Relaxed structures: Ga6AsSb5

In Ga6AsSb5, one Ga atom in 18 (site 4 of 6) was replaced by Cd or Sn. All runs used one cell of 36 atoms, in which the atoms and the lattice relaxed.

Ga6AsSb5 (Cm), relaxed in PBEsol (VASP):
{"group": "Cm", "cell": {"a": 14.163, "b": 4.27, "c": 12.082, "beta": 115.19}, "sites": [["As", "2a", 0.0009, 0.5, 0.1244], ["Ga", "2a", 0.0015, 0, 0.0123], ["Ga", "2a", 0.1596, 0.5, 0.3209], ["Ga", "2a", 0.1645, 0.5, 0.8356], ["Ga", "2a", 0.3315, 0, 0.6669], ["Ga", "2a", 0.3441, 0, 0.1652], ["Ga", "2a", 0.4984, 0.5, 0.4981], ["Sb", "2a", 0.1647, 0, 0.4529], ["Sb", "2a", 0.1679, 0, 0.9642], ["Sb", "2a", 0.3334, 0.5, 0.2871], ["Sb", "2a", 0.3342, 0.5, 0.7972], ["Sb", "2a", 0.4992, 0, 0.6252]]}

Cd substituting for Ga (site 4 of 6) in Ga6AsSb5 (Cm), 1 in 18, relaxed in PBEsol (VASP):
36
Lattice="7.0821 -6.409 -0.0139 -7.0821 -6.409 0.0139 5.1721 0 -10.994" pbc="T T T"
Sb 2.645 -8.525 -10.603
Sb 9.687 -6.409 -10.605
Sb 2.645 -4.293 -10.603
Ga 2.006 -10.654 -9.203
Ga 1.967 -6.409 -9.18
Ga 2.006 -2.164 -9.203
Sb 6.5 -8.593 -8.818
Sb -0.638 -6.409 -8.758
Sb 6.5 -4.225 -8.818
Ga -1.248 -8.552 -7.342
Cd 5.836 -6.409 -7.319
Ga -1.248 -4.266 -7.342
Sb 3.236 -10.677 -6.873
Sb 3.236 -2.141 -6.873
Sb 3.147 -6.409 -6.847
Ga 2.555 -8.548 -5.474
Ga 2.555 -4.27 -5.474
Ga -4.475 -6.409 -5.448
Sb -0.029 -8.57 -4.966
Sb -0.029 -4.248 -4.966
Sb 7.125 -6.409 -4.909
Ga -0.6 -10.7 -3.498
Ga -0.584 -6.409 -3.526
Ga -0.6 -2.118 -3.498
Sb 3.836 -8.543 -3.166
Sb 3.836 -4.275 -3.166
Sb -3.215 -6.409 -3.139
Ga 3.072 -10.682 -1.819
Ga 3.067 -6.409 -1.825
Ga 3.072 -2.136 -1.819
As 0.636 -10.683 -1.363
As 0.647 -6.409 -1.369
As 0.636 -2.135 -1.363
Ga 7.115 -6.409 -0.155
Ga 0.078 -8.556 -0.146
Ga 0.078 -4.262 -0.146

Sn substituting for Ga (site 4 of 6) in Ga6AsSb5 (Cm), 1 in 18, relaxed in PBEsol (VASP):
36
Lattice="7.1079 -6.4659 -0.0016 -7.1079 -6.4659 0.0016 5.1719 0 -10.9839" pbc="T T T"
Sb 2.609 -8.618 -10.594
Sb 9.715 -6.466 -10.594
Sb 2.609 -4.314 -10.594
Ga 2.018 -10.775 -9.197
Ga 1.948 -6.466 -9.221
Ga 2.018 -2.157 -9.197
Sb 6.504 -8.746 -8.843
Sb -0.656 -6.466 -8.767
Sb 6.504 -4.186 -8.843
Ga -1.27 -8.589 -7.305
Sn 5.854 -6.466 -7.318
Ga -1.27 -4.343 -7.305
Sb 3.239 -10.773 -6.866
Sb 3.239 -2.159 -6.866
Sb 3.085 -6.466 -6.839
Ga -4.454 -6.466 -5.469
Ga 2.585 -8.654 -5.444
Ga 2.585 -4.278 -5.444
Sb -0.006 -8.621 -4.958
Sb -0.006 -4.31 -4.958
Sb 7.196 -6.466 -4.82
Ga -0.621 -10.744 -3.492
Ga -0.6 -6.466 -3.519
Ga -0.621 -2.188 -3.492
Sb 3.846 -8.619 -3.137
Sb -3.241 -6.466 -3.135
Sb 3.846 -4.313 -3.137
Ga 3.071 -10.779 -1.819
Ga 3.073 -6.466 -1.813
Ga 3.071 -2.153 -1.819
As 0.635 -10.78 -1.357
As 0.643 -6.466 -1.371
As 0.635 -2.152 -1.357
Ga 0.034 -8.617 -0.205
Ga 7.149 -6.466 -0.166
Ga 0.034 -4.315 -0.205

Sn substituting for Ga (site 4 of 6) in Ga6AsSb5 (Cm), 1 in 18, relaxed in r2SCAN (VASP):
36
Lattice="7.1334 -6.4877 -0.0021 -7.1334 -6.4877 0.0021 5.1913 0 -11.0286" pbc="T T T"
Sb 2.616 -8.646 -10.633
Sb 9.76 -6.488 -10.641
Sb 2.616 -4.329 -10.633
Ga 1.954 -6.488 -9.251
Ga 2.015 -10.817 -9.241
Ga 2.015 -2.158 -9.241
Sb 6.523 -8.766 -8.878
Sb 6.523 -4.209 -8.878
Sb -0.656 -6.488 -8.794
Ga -1.289 -8.623 -7.344
Sn 5.883 -6.488 -7.334
Ga -1.289 -4.352 -7.344
Sb 3.24 -10.81 -6.896
Sb 3.104 -6.488 -6.862
Sb 3.24 -2.165 -6.896
Ga 2.585 -8.684 -5.467
Ga -4.456 -6.488 -5.479
Ga 2.585 -4.292 -5.467
Sb -0.013 -8.654 -4.986
Sb -0.013 -4.322 -4.986
Sb 7.233 -6.488 -4.83
Ga -0.618 -10.778 -3.501
Ga -0.597 -6.488 -3.541
Ga -0.618 -2.197 -3.501
Sb 3.861 -8.654 -3.156
Sb 3.861 -4.321 -3.156
Sb -3.243 -6.488 -3.142
Ga 3.082 -10.819 -1.826
Ga 3.103 -6.488 -1.829
Ga 3.082 -2.157 -1.826
As 0.64 -10.811 -1.362
As 0.658 -6.488 -1.388
As 0.64 -2.164 -1.362
Ga 0.032 -8.638 -0.205
Ga 7.19 -6.488 -0.162
Ga 0.032 -4.338 -0.205
